Relaxed structures: NbTi3Si3Ge

One point defect at a time was put into NbTi3Si3Ge: Ge-on-Si antisite (site 3 of 3); Si-on-Ti antisite (site 3 of 3); H interstitial. The perfect cell has 32 atoms. Its lattice was held, and the atoms relaxed.

A neutral Ge-on-Si antisite (site 3 of 3) in NbTi3Si3Ge (Pm), 32-atom cell, relaxed in PBEsol:
32
Lattice="-4.407 7.1599 -0.0669 -4.407 -7.1599 -0.0669 -4.2826 0 7.4659" pbc="T T T"
Ti -4.619 -3.585 -0.025
Ti -4.623 -0.025 -0.02
Ti -0.212 0.005 0.042
Ti -2.409 1.79 -0.022
Ti -4.623 3.605 -0.02
Si -4.615 -5.37 1.773
Si -6.741 -3.564 1.781
Si -4.641 -1.802 1.769
Si -6.874 -0.015 1.762
Si -2.334 -0.016 1.848
Ge -4.638 1.79 1.759
Si -6.874 3.595 1.762
Si -4.641 5.382 1.769
Nb -8.987 0.004 3.586
Nb -4.567 -0.027 3.641
Nb -4.567 3.607 3.641
Ti -6.782 -5.37 3.664
Nb -4.58 -3.584 3.653
Ti -6.779 -1.782 3.672
Ti -6.776 1.79 3.655
Ti -6.779 5.362 3.672
Si -11.142 -0.001 5.485
Si -6.735 -3.579 5.552
Ge -8.923 -1.79 5.555
Ge -4.516 -1.789 5.622
Si -6.723 0.009 5.555
Ge -8.908 1.79 5.568
Ge -4.53 1.79 5.605
Si -6.723 3.571 5.555
Ti -11.109 -1.793 7.361
Ti -6.702 -1.787 7.427
Ti -11.118 1.79 7.358

A neutral Si-on-Ti antisite (site 3 of 3) in NbTi3Si3Ge (Pm), 32-atom cell, relaxed in PBEsol:
32
Lattice="-4.407 7.1599 -0.0669 -4.407 -7.1599 -0.0669 -4.2826 0 7.4659" pbc="T T T"
Ti -4.616 -3.471 -0.069
Ti -6.954 -1.72 -0.058
Ti -4.611 0 -0.051
Ti -6.954 1.72 -0.058
Ti -4.616 3.471 -0.069
Si -0.2 0 0.351
Si -6.847 -3.604 1.706
Si -6.847 3.604 1.706
Si -4.694 -5.273 1.775
Si -4.623 -1.787 1.778
Si -6.597 0 1.84
Si -4.623 1.787 1.778
Si -4.694 5.273 1.775
Si -2.654 0 1.855
Nb -8.955 0 3.545
Ti -6.772 -5.373 3.627
Ti -6.794 -1.838 3.621
Ti -6.794 1.838 3.621
Ti -6.772 5.373 3.627
Nb -4.577 -3.559 3.679
Nb -4.609 0 3.673
Nb -4.577 3.559 3.679
Si -11.001 0 5.437
Si -6.842 0 5.448
Ge -8.938 -1.77 5.523
Ge -8.938 1.77 5.523
Si -6.709 -3.593 5.588
Ge -4.439 -1.747 5.64
Ge -4.439 1.747 5.64
Si -6.709 3.593 5.588
Ti -6.557 -1.718 7.414
Ti -6.557 1.718 7.414

A neutral H interstitial in NbTi3Si3Ge (Pm), 32-atom cell, relaxed in PBEsol:
33
Lattice="-4.407 7.1599 -0.0669 -4.407 -7.1599 -0.0669 -4.2826 0 7.4659" pbc="T T T"
Ti -6.77 1.841 -0.087
Ti -4.538 -3.578 0.01
Ti -4.538 0.061 0.01
Ti -2.363 1.802 -0.02
Ti -0.102 -0.037 0.135
Ti -4.509 3.68 0.068
H -3.852 5.401 0.573
Si -4.758 -5.355 1.77
Si -6.771 -3.538 1.771
Si -4.69 -1.759 1.771
Si -6.771 0.021 1.771
Si -4.758 1.838 1.77
Si -6.909 3.616 1.795
Si -2.502 0.026 1.862
Si -5.172 5.401 1.868
Nb -8.957 0.032 3.544
Nb -4.582 -3.557 3.636
Nb -4.582 0.04 3.636
Nb -4.55 3.61 3.611
Ti -6.771 -5.351 3.684
Ti -6.767 -1.759 3.675
Ti -6.771 1.834 3.684
Ti -6.84 5.401 3.814
Si -6.758 -3.568 5.548
Ge -8.848 -1.759 5.527
Si -11.124 0.073 5.51
Si -6.758 0.051 5.548
Ge -4.653 -1.759 5.616
Ge -4.503 1.79 5.645
Ge -8.91 1.852 5.578
Si -6.717 3.57 5.577
Ti -10.899 -1.759 7.283
Ti -6.717 -1.759 7.4
